Computed properties of HfZrRuZn (I4/mmm)

HfZrRuZn was modelled from Hf2RuZn (P4/mmm) by replacing 50% of the Hf by Nb in an ordered pattern, then replacing Nb by Zr.

How was it computed?
We optimised the atoms and lattice with plane-wave r2SCAN in our DFT code, keeping the symmetry. For comparison we relaxed it with the hybrid HSE06 (our DFT code), PBEsol (our DFT code) and the machine-learned potential PET-MAD-S 1.6.

Computing times, on virtual CPUs of a shared AMD EPYC server
Method | k-points | One run
r2SCAN (our DFT code) | 8×8×8 | 85 s on 1 CPU
r2SCAN (GPAW) | 8×8×8 | not given
PBEsol (our DFT code) | 8×8×8 | 51 s on 1 CPU
MS-PBEl (VASP) | 8×8×8 | not given
r2SCAN+SOC (our DFT code) | 8×8×8 | 98 s on 2 CPUs
HSE06 (our DFT code) | 8×8×8 | 81 s on 12 CPUs
HISS (our DFT code) | 8×8×8 | 72 s on 12 CPUs
PET-MAD-S 1.6 | n/a | under 1 s on 1 CPU
PBEsol+DMFT (w2dynamics) | 8×8×8 | not given
One run is the wall time to compute the 8-atom cell from scratch, at fixed geometry with those k-points, plus any analysis of its bands, orbitals and charges, which differs between methods. DMFT's k-points and times are for primitive cells, which can have fewer atoms, and one run covers its bands and all the iterations of its loop.

Where are the atoms?
data_HfZrRuZn
_symmetry_space_group_name_H-M 'I4/mmm'
_symmetry_Int_Tables_number 139
_cell_length_a 4.6
_cell_length_b 4.6
_cell_length_c 13.303
_cell_angle_alpha 90
_cell_angle_beta 90
_cell_angle_gamma 90
loop_
_atom_site_label
_atom_site_fract_x
_atom_site_fract_y
_atom_site_fract_z
Zn1 0 0.5 0
Ru1 0 0.5 0.25
Zr1 0 0 0.1281
Hf1 0 0 0.3715

What is known of its stability?
At 0 K, r2SCAN finds no imaginary vibration at the zone centre, though PET-MAD-S 1.6 finds a vibration that is very soft or unstable.

What does the calculation predict?
Property | r2SCAN | HSE06 | PBEsol | PET-MAD-S 1.6
Formation energy (eV/atom) | −0.504 | −0.559 | −0.449 | −0.463
Volume per atom (Å³) | 17.59 | 17.64 | 17.20 | 17.64
Bulk modulus (GPa) | n/a | 152 | 154 | 126
Shear modulus (GPa) | n/a | 81 | 64 | 42
Debye temperature from elasticity (K) | n/a | 358 | 318 | 259
Highest TO phonon at Γ (cm⁻¹) | 231 | 234 | 229 | 207

It has no band gap in r2SCAN. It has none in HSE06 or HISS either. Dynamical mean-field theory (PBEsol+DMFT in w2dynamics; U = 4.7 eV and J = 0.62 eV on Ru d) describes the paramagnet at 600 K. Such results depend on U and J. The paramagnet is a Fermi liquid. It has a mass enhancement of 1.1 and no large unscreened d moment.